Relaxed structures: AgSb2F12

Biaxial strain was applied to AgSb2F12 in the (001) plane. Positive strain is tensile. The atoms and the rest of the lattice relaxed, so that the only stress is the imposed one.

AgSb2F12 (P-1), relaxed in r2SCAN+D3(BJ):
{"group": "P-1", "cell": {"a": 5.078, "b": 5.427, "c": 8.603, "alpha": 76.27, "beta": 89.05, "gamma": 66.78}, "sites": [["Ag", "1a", 0, 0, 0], ["F", "2i", 0.1542, 0.2608, 0.2732], ["F", "2i", 0.1803, 0.2746, 0.6278], ["F", "2i", 0.2015, 0.2798, 0.9341], ["F", "2i", 0.2951, 0.7321, 0.8719], ["F", "2i", 0.3005, 0.7504, 0.549], ["F", "2i", 0.3652, 0.699, 0.2217], ["Sb", "2i", 0.2363, 0.5205, 0.7281]]}

AgSb2F12 (P-1), relaxed in rVV10:
{"group": "P-1", "cell": {"a": 5.11, "b": 5.489, "c": 8.745, "alpha": 76.01, "beta": 88.81, "gamma": 66.33}, "sites": [["Ag", "1a", 0, 0, 0], ["F", "2i", 0.1607, 0.2566, 0.2735], ["F", "2i", 0.1815, 0.273, 0.6266], ["F", "2i", 0.2076, 0.2783, 0.9358], ["F", "2i", 0.2983, 0.7564, 0.5456], ["F", "2i", 0.3, 0.735, 0.8698], ["F", "2i", 0.3567, 0.7003, 0.2257], ["Sb", "2i", 0.2367, 0.5221, 0.726]]}

AgSb2F12 (P-1), -1.6% biaxial strain in the (001) plane, relaxed in r2SCAN+D3(BJ):
{"group": "P-1", "cell": {"a": 4.995, "b": 5.337, "c": 8.693, "alpha": 76.89, "beta": 89.29, "gamma": 66.89}, "sites": [["Ag", "1a", 0, 0, 0], ["F", "2i", 0.1574, 0.253, 0.2731], ["F", "2i", 0.1787, 0.2732, 0.6276], ["F", "2i", 0.2027, 0.2848, 0.931], ["F", "2i", 0.3017, 0.7379, 0.8698], ["F", "2i", 0.3041, 0.7529, 0.5498], ["F", "2i", 0.3575, 0.6998, 0.2239], ["Sb", "2i", 0.2383, 0.5233, 0.7268]]}

AgSb2F12 (P-1), -1.6% biaxial strain in the (001) plane, relaxed in rVV10:
{"group": "P-1", "cell": {"a": 5.028, "b": 5.4, "c": 8.847, "alpha": 76.6, "beta": 89.0, "gamma": 66.34}, "sites": [["Ag", "1a", 0, 0, 0], ["F", "2i", 0.1646, 0.2497, 0.2739], ["F", "2i", 0.1805, 0.2709, 0.6263], ["F", "2i", 0.2085, 0.2828, 0.9326], ["F", "2i", 0.3017, 0.7582, 0.5466], ["F", "2i", 0.3055, 0.74, 0.8674], ["F", "2i", 0.3491, 0.7023, 0.2277], ["Sb", "2i", 0.2384, 0.5241, 0.7247]]}

AgSb2F12 (P-1), -0.8% biaxial strain in the (001) plane, relaxed in r2SCAN+D3(BJ):
{"group": "P-1", "cell": {"a": 5.035, "b": 5.381, "c": 8.645, "alpha": 76.63, "beta": 89.2, "gamma": 66.89}, "sites": [["Ag", "1a", 0, 0, 0], ["F", "2i", 0.1555, 0.2569, 0.2731], ["F", "2i", 0.1792, 0.2739, 0.6276], ["F", "2i", 0.202, 0.2826, 0.9325], ["F", "2i", 0.2987, 0.735, 0.8709], ["F", "2i", 0.3027, 0.7514, 0.5495], ["F", "2i", 0.3614, 0.6994, 0.2228], ["Sb", "2i", 0.2374, 0.5219, 0.7275]]}

AgSb2F12 (P-1), -0.8% biaxial strain in the (001) plane, relaxed in rVV10:
{"group": "P-1", "cell": {"a": 5.069, "b": 5.444, "c": 8.793, "alpha": 76.34, "beta": 88.92, "gamma": 66.34}, "sites": [["Ag", "1a", 0, 0, 0], ["F", "2i", 0.1625, 0.2534, 0.2735], ["F", "2i", 0.181, 0.2718, 0.6263], ["F", "2i", 0.2082, 0.2804, 0.9342], ["F", "2i", 0.2999, 0.7572, 0.5461], ["F", "2i", 0.3029, 0.7372, 0.8687], ["F", "2i", 0.3529, 0.7015, 0.2268], ["Sb", "2i", 0.2375, 0.5229, 0.7253]]}

AgSb2F12 (P-1), +0.8% biaxial strain in the (001) plane, relaxed in r2SCAN+D3(BJ):
{"group": "P-1", "cell": {"a": 5.117, "b": 5.468, "c": 8.559, "alpha": 75.98, "beta": 89.07, "gamma": 66.89}, "sites": [["Ag", "1a", 0, 0, 0], ["F", "2i", 0.1524, 0.2647, 0.2736], ["F", "2i", 0.1807, 0.2753, 0.6281], ["F", "2i", 0.2007, 0.278, 0.9357], ["F", "2i", 0.292, 0.73, 0.873], ["F", "2i", 0.2992, 0.7492, 0.5485], ["F", "2i", 0.3692, 0.6981, 0.2202], ["Sb", "2i", 0.2354, 0.5196, 0.7288]]}

AgSb2F12 (P-1), +0.8% biaxial strain in the (001) plane, relaxed in rVV10:
{"group": "P-1", "cell": {"a": 5.151, "b": 5.532, "c": 8.699, "alpha": 75.69, "beta": 88.75, "gamma": 66.34}, "sites": [["Ag", "1a", 0, 0, 0], ["F", "2i", 0.1591, 0.2606, 0.2737], ["F", "2i", 0.1823, 0.2737, 0.6267], ["F", "2i", 0.2071, 0.2758, 0.9373], ["F", "2i", 0.2963, 0.7554, 0.5449], ["F", "2i", 0.2967, 0.7325, 0.8709], ["F", "2i", 0.3607, 0.6993, 0.2245], ["Sb", "2i", 0.2356, 0.521, 0.7266]]}

AgSb2F12 (P-1), +1.6% biaxial strain in the (001) plane, relaxed in r2SCAN+D3(BJ):
{"group": "P-1", "cell": {"a": 5.157, "b": 5.511, "c": 8.52, "alpha": 75.59, "beta": 89.01, "gamma": 66.89}, "sites": [["Ag", "1a", 0, 0, 0], ["F", "2i", 0.1512, 0.2686, 0.2742], ["F", "2i", 0.1815, 0.276, 0.6284], ["F", "2i", 0.2, 0.2757, 0.9373], ["F", "2i", 0.2881, 0.7278, 0.8738], ["F", "2i", 0.2971, 0.7483, 0.5478], ["F", "2i", 0.3733, 0.6972, 0.2187], ["Sb", "2i", 0.2341, 0.5187, 0.7294]]}

AgSb2F12 (P-1), +1.6% biaxial strain in the (001) plane, relaxed in rVV10:
{"group": "P-1", "cell": {"a": 5.192, "b": 5.576, "c": 8.656, "alpha": 75.31, "beta": 88.69, "gamma": 66.34}, "sites": [["Ag", "1a", 0, 0, 0], ["F", "2i", 0.1577, 0.2643, 0.2741], ["F", "2i", 0.1833, 0.2746, 0.627], ["F", "2i", 0.2065, 0.2735, 0.9389], ["F", "2i", 0.293, 0.7305, 0.8717], ["F", "2i", 0.2941, 0.7548, 0.5441], ["F", "2i", 0.3646, 0.6979, 0.2232], ["Sb", "2i", 0.2344, 0.5203, 0.7271]]}

AgSb2F12 (P-1), +1.6% biaxial strain in the (001) plane, other dimensions held, relaxed in r2SCAN+D3(BJ):
{"group": "P-1", "cell": {"a": 5.157, "b": 5.511, "c": 8.611, "alpha": 76.03, "beta": 89.08, "gamma": 66.89}, "sites": [["Ag", "1a", 0, 0, 0], ["F", "2i", 0.1509, 0.2691, 0.2727], ["F", "2i", 0.1812, 0.2757, 0.6294], ["F", "2i", 0.1981, 0.2765, 0.9356], ["F", "2i", 0.2876, 0.727, 0.8747], ["F", "2i", 0.2986, 0.7452, 0.5521], ["F", "2i", 0.3736, 0.6988, 0.2175], ["Sb", "2i", 0.2343, 0.5174, 0.7308]]}

AgSb2F12 (P-1), +1.6% biaxial strain in the (001) plane, other dimensions held, relaxed in rVV10:
{"group": "P-1", "cell": {"a": 5.192, "b": 5.576, "c": 8.754, "alpha": 75.79, "beta": 88.79, "gamma": 66.34}, "sites": [["Ag", "1a", 0, 0, 0], ["F", "2i", 0.1574, 0.265, 0.2727], ["F", "2i", 0.1826, 0.2742, 0.628], ["F", "2i", 0.2046, 0.2742, 0.937], ["F", "2i", 0.2924, 0.7294, 0.8726], ["F", "2i", 0.2955, 0.7512, 0.5485], ["F", "2i", 0.365, 0.7, 0.222], ["Sb", "2i", 0.2345, 0.5187, 0.7286]]}
